Crystal record: Cs5Fe2MnO6 (I-42d)

The starting structure is that of Rb5Fe3O6 (I-42d), with the Fe on one of its sites replaced by Mn, and Rb replaced by Cs.

VASP relaxed the atoms and the lattice in PBE+U, with PBE PAW potentials (O, Mn_pv, Fe_pv, Cs_sv), a 520 eV cutoff, Gaussian smearing of 0.05 eV, U = 3.9 eV on Mn d, U = 5.3 eV on Fe d and 4×4×4 k-points along the computed cell's own vectors. r2SCAN was run once at that geometry, with no U, from the same starting spins. The spins are collinear and spin–orbit coupling is left out, so no moment has an orbital part. An atom's moment is the part within a sphere round it, so the atoms' moments needn't add up to the cell's. In a test, such moments on V to Ni lay typically 0.2 to 0.4 μB from measured ordered moments. In a test, a search of spin orders like the one below ended with antiparallel spins for three in four known antiferromagnets, and with parallel ones for seven in eight ferromagnets.

Computing times, on virtual CPUs of a shared server
Method | k-points | Work | Runs | Total CPU time
PBE+U (VASP) | 4×4×4 | 1 cell of 28 atoms, relaxed | 8 | 30 h
r2SCAN (VASP) | 4×4×4 | 1 cell of 28 atoms, fixed geometry | 1 | 4.4 h
A total includes any relaxation, mostly from another method's geometry, and further runs for band edges, spin states, other properties or references, whose cells and meshes can differ.

In a metal, r2SCAN tends to overstate moments. The PBE+U formation energy is against the pure elements, each relaxed by the same method but with no U on Mn or Fe. It includes the fitted corrections of Wang et al. (2021) that the Materials Project uses: −0.687 eV for each O, −1.668 eV for each Mn and −2.256 eV for each Fe. In a test on known compounds, such values lay typically 0.05 eV per atom from measured enthalpies, and over 0.18 in one case of ten. It doesn't show whether the crystal is stable against other compounds.

The crystal is tetragonal, I-42d (No. 122), with a = 8.976 Å, c = 16.474 Å. These and the sites are of the conventional cell, and the computed one has 28 atoms.

Element | Site | Position | Spin moment in PBE+U (μB) | Spin moment in r2SCAN (μB)
O | 16e | 0.0859, 0.1547, 0.4251 | 0.02 | 0.12
O | 8d | 0.0425, 3/4, 0.1250 | 0.04 | 0.15
Mn | 4b | 0, 0, 1/2 | 4.32 | 4.17
Fe | 8d | 1/4, 0.2496, 0.3750 | 3.57 | 3.35
Cs | 4a | 0, 0, 0 | 0.00 | −0.01
Cs | 8c | 0, 0, 0.2388 | 0.00 | −0.01
Cs | 8d | 0.2934, 1/4, 0.1250 | 0.00 | 0.00

Property | Method and value
Net spin moment of the 28-atom cell | PBE+U gives 24.00 μB, r2SCAN gives 24.01 μB
Formation energy | PBE+U gives −1.542 eV/atom
Volume | PBE+U gives 23.70 Å³ per atom

In PBE+U the state given has parallel spins, and no gap or one of under 0.1 eV. Its spins started with sizes of 5 μB on Mn and 5 μB on Fe. The crystal was first relaxed from a start with parallel spins, and two other patterns of signs were then tried at that geometry. The first state is the one given. The nearest other had antiparallel spins that don't cancel, with a net moment of 16.00 μB for this cell, and lay 11 meV per atom of Fe or Mn above it. An order that wasn't tried may lie lower. The relaxation kept the symmetry of the atoms and their starting spins. Any distortions of under 0.02 Å were then averaged out.